Relaxed structures: BaAl2S4

One point defect at a time was put into BaAl2S4: Al vacancy (site 1 of 2); S vacancy; Al interstitial. The perfect cell has 28 atoms. Its lattice was held, and the atoms relaxed.

A neutral Al vacancy (site 1 of 2) in BaAl2S4 (P4/nbm), 28-atom cell, spin-polarized, relaxed in HSE06:
27
Lattice="7.8124 0 5.9131 0 7.8124 5.9131 -7.8124 0 5.9131" pbc="T T T"
S 2.67 1.232 4.424
S -1.207 2.7 4.426
S -4.664 0.754 4.656
Ba -0.108 0.047 5.943
Ba -3.86 3.799 5.943
Al -0.003 3.905 5.9
S 5.134 1.229 7.264
S -6.602 2.692 7.356
S 1.209 2.694 7.383
S -1.214 5.116 7.383
S -2.685 1.222 7.478
S 2.68 6.587 7.478
Al -0.003 3.905 8.869
S -1.21 2.697 10.347
S -6.61 5.109 10.339
S 1.205 5.112 10.347
S 5.137 6.578 10.337
S -3.154 7.056 10.569
Al 3.904 7.811 11.71
Al -0.003 3.905 11.813
Ba -3.958 4.01 11.856
Ba -7.709 7.762 11.856
S 2.674 6.581 13.177
S -1.215 5.118 13.269
Al 3.904 7.811 14.528
Al -0.003 3.905 14.757
Al -3.909 7.811 14.76

A neutral Al vacancy (site 1 of 2) in BaAl2S4 (P4/nbm), 28-atom cell, spin-polarized, relaxed in PBEsol:
27
Lattice="7.6648 0 5.8911 0 7.6648 5.8911 -7.6648 0 5.8911" pbc="T T T"
S 2.593 1.236 4.396
S -1.216 2.618 4.395
S -4.593 0.756 4.7
Ba -0.093 0.047 5.909
Ba -3.787 3.74 5.909
Al -0.003 3.831 5.866
S 5.064 1.233 7.256
S -6.445 2.608 7.324
S 1.218 2.61 7.348
S -1.224 5.052 7.348
S -2.573 1.26 7.463
S 2.568 6.402 7.463
Al -0.003 3.831 8.822
S -1.219 2.615 10.294
S -6.454 5.044 10.286
S 1.214 5.047 10.294
S 5.067 6.426 10.287
S -3.077 6.906 10.591
Al 3.83 7.663 11.671
Al -0.003 3.831 11.765
Ba -3.883 3.922 11.8
Ba -7.577 7.615 11.8
S 2.595 6.429 13.147
S -1.225 5.054 13.215
Al 3.83 7.663 14.509
Al -0.003 3.831 14.694
Al -3.835 7.663 14.673

A neutral Al vacancy (site 1 of 2) in BaAl2S4 (P4/nbm), 28-atom cell, spin-polarized, relaxed in r2SCAN:
27
Lattice="7.8098 0 5.9107 0 7.8098 5.9107 -7.8098 0 5.9107" pbc="T T T"
S 2.669 1.232 4.415
S -1.209 2.697 4.419
S -4.668 0.759 4.662
Ba -0.104 0.047 5.934
Ba -3.859 3.802 5.934
Al -0.003 3.903 5.896
S 5.133 1.229 7.266
S -6.597 2.688 7.352
S 1.212 2.689 7.382
S -1.217 5.118 7.382
S -2.656 1.25 7.5
S 2.651 6.557 7.5
Al -0.003 3.903 8.863
S -1.211 2.695 10.34
S -6.606 5.11 10.33
S 1.206 5.112 10.34
S 5.136 6.575 10.326
S -3.147 7.048 10.572
Al 3.902 7.808 11.703
Al -0.003 3.903 11.809
Ba -3.956 4.005 11.845
Ba -7.711 7.76 11.845
S 2.672 6.578 13.177
S -1.218 5.119 13.263
Al 3.902 7.808 14.528
Al -0.003 3.903 14.749
Al -3.907 7.808 14.736

A neutral S vacancy in BaAl2S4 (P4/nbm), 28-atom cell, relaxed in HSE06:
27
Lattice="7.8124 0 5.9131 0 7.8124 5.9131 -7.8124 0 5.9131" pbc="T T T"
S 2.726 1.18 4.431
S -1.23 2.76 4.544
Ba 0.026 0.026 5.905
Ba 3.88 3.88 5.905
Al -0.035 3.941 6.116
S -2.684 1.194 7.379
S 5.155 1.174 7.38
S 1.318 2.588 7.392
S -6.653 2.747 7.385
S 2.712 6.59 7.379
Al -0.019 3.926 8.712
Al 7.771 3.947 8.924
Al -3.889 7.795 8.864
Al 3.94 7.779 8.871
S -1.227 2.744 10.291
S 1.162 5.133 10.291
S -2.674 6.58 10.337
S 2.72 1.186 10.362
S 5.147 6.572 10.389
S -6.666 5.136 10.457
Ba 0.032 0.061 11.768
Al -0.039 3.945 11.787
Ba 3.846 3.874 11.768
Al -3.876 7.782 11.823
Al 3.92 7.799 11.829
S -1.23 5.136 13.297
S 2.732 6.563 13.293

A neutral S vacancy in BaAl2S4 (P4/nbm), 28-atom cell, relaxed in PBEsol:
27
Lattice="7.6648 0 5.8911 0 7.6648 5.8911 -7.6648 0 5.8911" pbc="T T T"
S 2.636 1.196 4.407
S -1.231 2.667 4.513
Ba 0.022 0.019 5.882
Ba 3.813 3.811 5.882
Al -0.035 3.868 6.08
S -2.604 1.207 7.356
S 5.082 1.192 7.357
S 1.322 2.511 7.366
S -6.49 2.658 7.358
S 2.626 6.436 7.356
Al -0.02 3.853 8.682
Al 3.862 7.635 8.839
Al -3.829 7.661 8.834
Al 7.63 3.867 8.884
S -1.231 2.654 10.249
S 1.178 5.063 10.249
S 2.627 1.205 10.326
S -2.6 6.432 10.292
S -6.5 5.064 10.404
S 5.076 6.421 10.353
Ba 0.022 0.043 11.744
Ba 3.79 3.81 11.744
Al -0.032 3.865 11.741
Al -3.809 7.641 11.779
Al 3.836 7.662 11.786
S -1.234 5.066 13.247
S 2.641 6.415 13.249

A neutral S vacancy in BaAl2S4 (P4/nbm), 28-atom cell, relaxed in r2SCAN:
27
Lattice="7.8098 0 5.9107 0 7.8098 5.9107 -7.8098 0 5.9107" pbc="T T T"
S 2.721 1.184 4.426
S -1.23 2.751 4.532
Ba 0.024 0.022 5.9
Ba 3.883 3.881 5.9
Al -0.036 3.94 6.106
S -2.68 1.194 7.379
S 5.151 1.181 7.381
S 1.314 2.591 7.392
S -6.644 2.739 7.382
S 2.711 6.585 7.379
Al -0.022 3.927 8.709
Al 7.773 3.942 8.916
Al -3.893 7.798 8.862
Al 3.938 7.777 8.868
S -1.228 2.738 10.284
S 1.167 5.133 10.284
S -2.673 6.578 10.329
S 2.713 1.192 10.359
S -6.656 5.135 10.443
S 5.146 6.569 10.385
Ba 0.028 0.049 11.775
Al -0.035 3.94 11.781
Ba 3.856 3.876 11.775
Al -3.876 7.781 11.819
Al 3.916 7.799 11.825
S -1.229 5.134 13.292
S 2.723 6.564 13.291

A neutral Al interstitial in BaAl2S4 (P4/nbm), 28-atom cell, spin-polarized, relaxed in HSE06:
{"group": "I422", "cell": {"a": 11.048, "c": 11.826}, "sites": [["Al", "2b", 0, 0, 0.5], ["Al", "8g", 0.2468, 0.2468, 0.5], ["Al", "8j", 0.2485, 0.2515, 0.75], ["Ba", "4d", 0, 0.5, 0.25], ["Ba", "4e", 0, 0, 0.2243], ["S", "16k", 0.0944, 0.2476, 0.3717], ["S", "16k", 0.0965, 0.2554, 0.877]]}

A neutral Al interstitial in BaAl2S4 (P4/nbm), 28-atom cell, spin-polarized, relaxed in PBEsol:
{"group": "I422", "cell": {"a": 10.84, "c": 11.782}, "sites": [["Al", "2b", 0.5, 0.5, 0], ["Al", "8g", 0.2457, 0.2457, 0.5], ["Al", "8j", 0.248, 0.252, 0.75], ["Ba", "4d", 0, 0.5, 0.25], ["Ba", "4e", 0, 0, 0.2252], ["S", "16k", 0.0896, 0.245, 0.3713], ["S", "16k", 0.0928, 0.2563, 0.8781]]}

A neutral Al interstitial in BaAl2S4 (P4/nbm), 28-atom cell, spin-polarized, relaxed in r2SCAN:
29
Lattice="7.8098 0 5.9107 0 7.8098 5.9107 -7.8098 0 5.9107" pbc="T T T"
S -1.158 2.666 4.406
S 2.708 1.243 4.472
Al -3.93 0.006 5.911
Ba 0 0.006 5.911
Al 3.93 0.006 5.91
Al 0 3.885 5.911
Ba 3.905 3.911 6.215
S -2.708 1.243 7.35
S -6.573 2.714 7.35
S -1.236 5.108 7.35
S 5.15 1.163 7.415
S 1.158 2.666 7.415
S 2.66 6.658 7.415
Al -3.905 0.056 8.866
Al -7.76 3.911 8.866
Al -3.905 3.912 8.866
Al -0.05 3.911 8.866
Al -3.905 7.765 8.866
S 2.66 1.163 10.317
S 1.157 5.156 10.317
S 5.15 6.658 10.317
S -1.237 2.714 10.383
S -6.573 5.108 10.382
S -2.708 6.578 10.382
Ba 3.905 3.911 11.517
Ba 0 0.006 11.821
Al 0 3.936 11.821
S -1.157 5.156 13.326
S 2.708 6.578 13.261
